Relaxed structures: TaSe2

The amount of Cl in a sheet of TaSe2 was varied, by putting it in place of one Se atom in cells of 36, 21 and 12 atoms. In each cell the atoms and the in-plane lattice relaxed.

Cl substituting for Se in a sheet of TaSe2, 4.17% Cl, relaxed in PBEsol (GPAW):
36
Lattice="0 11.825 0 -10.2408 -5.9125 0 0 0 16.3169" pbc="T T F"
Se -10.235 -1.992 6.464
Se -6.833 -1.992 6.464
Se -3.441 -1.987 6.465
Se -8.534 1.018 6.465
Se -5.12 0.985 6.534
Se -1.686 0.991 6.464
Se -3.386 3.926 6.465
Se -10.226 3.957 6.464
Se -6.842 3.957 6.464
Se -5.141 6.903 6.464
Se -1.707 6.898 6.534
Cl -8.534 -4.927 6.654
Ta -10.174 -0.042 8.145
Ta -6.894 -0.042 8.145
Ta -3.343 -0.037 8.145
Ta -5.124 3.036 8.145
Ta -3.484 5.876 8.145
Ta -1.704 8.948 8.145
Ta -5.141 -2.968 8.159
Ta -8.534 -2.878 8.183
Ta -0.068 -0.039 8.183
Ta -1.686 2.944 8.159
Ta -8.534 2.981 8.159
Ta -6.759 5.873 8.183
Se -8.534 -4.927 9.771
Se -3.432 -1.982 9.834
Se -8.534 1.007 9.834
Se -5.12 0.985 9.753
Se -3.395 3.931 9.834
Se -1.707 6.898 9.753
Se -6.822 -1.97 9.854
Se -1.711 0.989 9.854
Se -10.239 3.936 9.854
Se -6.829 3.936 9.854
Se -0.005 3.943 9.854
Se -5.117 6.902 9.854

Cl substituting for Se in a sheet of TaSe2, 4.17% Cl, relaxed in PBE (CP2K):
36
Lattice="0 12.0058 0 -10.3973 -6.0029 0 0 0 16.3169" pbc="T T F"
Se -10.392 -2.021 6.46
Se -6.937 -2.021 6.46
Se -3.494 -2.017 6.46
Se -8.664 1.033 6.46
Se -5.199 1 6.525
Se -1.713 1.006 6.46
Se -10.383 4.017 6.46
Se -6.946 4.017 6.46
Se -3.437 3.985 6.46
Se -5.219 7.009 6.46
Se -1.733 7.003 6.525
Cl -8.664 -5.002 6.627
Ta -10.329 -0.04 8.146
Ta -7 -0.04 8.146
Ta -3.397 -0.039 8.146
Ta -5.199 3.081 8.146
Ta -3.535 5.964 8.146
Ta -1.732 9.084 8.146
Ta -5.222 -3.015 8.159
Ta -8.664 -2.911 8.185
Ta -0.078 -0.045 8.185
Ta -8.664 3.028 8.159
Ta -1.71 2.988 8.159
Ta -6.853 5.958 8.185
Se -8.664 -5.002 9.764
Se -3.487 -2.013 9.841
Se -8.664 1.025 9.841
Se -5.199 1 9.764
Se -3.445 3.99 9.841
Se -1.733 7.003 9.764
Se -6.925 -1.999 9.861
Se -1.738 1.005 9.861
Se -10.396 3.995 9.861
Se -6.933 3.995 9.861
Se -0.006 4.004 9.861
Se -5.194 7.008 9.861

Cl substituting for Se in a sheet of TaSe2, 7.14% Cl, relaxed in PBEsol (GPAW):
21
Lattice="-8.5189 2.951 0 1.7038 -8.8531 0 0 0 16.3169" pbc="T T F"
Se 0.017 -7.875 6.47
Se -1.714 -4.907 6.474
Se -6.82 -1.981 6.474
Se -3.421 -1.979 6.47
Se 0.014 -1.964 6.474
Se -5.115 1.001 6.47
Cl -5.111 -4.918 6.622
Ta -0.019 -5.916 8.149
Ta -1.706 -2.928 8.149
Ta -6.793 -0.009 8.149
Ta -3.408 0 8.135
Ta -3.358 -5.917 8.174
Ta -5.123 -2.901 8.174
Ta -0.038 -0.035 8.174
Se -0.006 -7.877 9.827
Se -5.111 -4.918 9.788
Se -1.7 -4.905 9.834
Se -6.829 -1.97 9.834
Se -3.411 -1.958 9.827
Se 0.009 -1.978 9.834
Se -5.102 0.982 9.827

Cl substituting for Se in a sheet of TaSe2, 7.14% Cl, relaxed in PBE (CP2K):
21
Lattice="-8.6462 2.9951 0 1.7292 -8.9854 0 0 0 16.3169" pbc="T T F"
Se 0.016 -7.992 6.462
Se -1.739 -4.979 6.469
Se -6.923 -2.012 6.469
Se -3.471 -2.008 6.462
Se 0.016 -1.995 6.469
Se -5.191 1.015 6.462
Cl -5.188 -4.992 6.603
Ta -0.019 -6.011 8.149
Ta -1.738 -2.968 8.149
Ta -6.89 -0.006 8.149
Ta -3.458 0 8.137
Ta -3.398 -6.016 8.176
Ta -5.196 -2.93 8.176
Ta -0.053 -0.04 8.176
Se -0.007 -7.996 9.839
Se -5.188 -4.992 9.776
Se -1.724 -4.977 9.841
Se -6.932 -2 9.841
Se -3.463 -1.987 9.839
Se 0.011 -2.008 9.841
Se -5.177 0.997 9.839

Cl substituting for Se in a sheet of TaSe2, 12.5% Cl, relaxed in PBEsol (GPAW):
12
Lattice="6.7932 0 0 -3.3966 5.8831 0 0 0 16.3169" pbc="T T F"
Se 5.095 0.995 6.449
Se -0.012 3.915 6.449
Se 3.409 3.915 6.449
Cl 1.698 0.981 6.632
Ta -1.698 2.942 8.157
Ta 1.698 3.045 8.158
Ta 0.089 5.832 8.158
Ta 3.307 5.832 8.158
Se 1.698 0.981 9.735
Se 5.095 0.985 9.852
Se -0.004 3.92 9.852
Se 3.401 3.92 9.852

Cl substituting for Se in a sheet of TaSe2, 12.5% Cl, relaxed in r2SCAN (GPAW):
12
Lattice="6.8836 0 0 -3.4418 5.9613 0 0 0 16.3169" pbc="T T F"
Se 5.163 1.01 6.463
Se -0.014 3.966 6.463
Se 3.456 3.966 6.463
Cl 1.721 0.994 6.608
Ta -1.721 2.981 8.16
Ta 1.721 3.098 8.162
Ta 0.102 5.903 8.162
Ta 3.34 5.903 8.162
Se 1.721 0.994 9.717
Se 5.163 1 9.847
Se -0.006 3.971 9.847
Se 3.447 3.971 9.847

Cl substituting for Se in a sheet of TaSe2, 12.5% Cl, relaxed in PBE (CP2K):
12
Lattice="6.8942 0 0 -3.4471 5.9706 0 0 0 16.3169" pbc="T T F"
Se 5.171 1.01 6.444
Se -0.013 3.973 6.444
Se 3.46 3.973 6.444
Cl 1.724 0.995 6.606
Ta -1.724 2.985 8.158
Ta 1.724 3.099 8.161
Ta 0.098 5.914 8.161
Ta 3.349 5.914 8.161
Se 1.724 0.995 9.733
Se 5.171 1.002 9.863
Se -0.006 3.977 9.863
Se 3.453 3.977 9.863
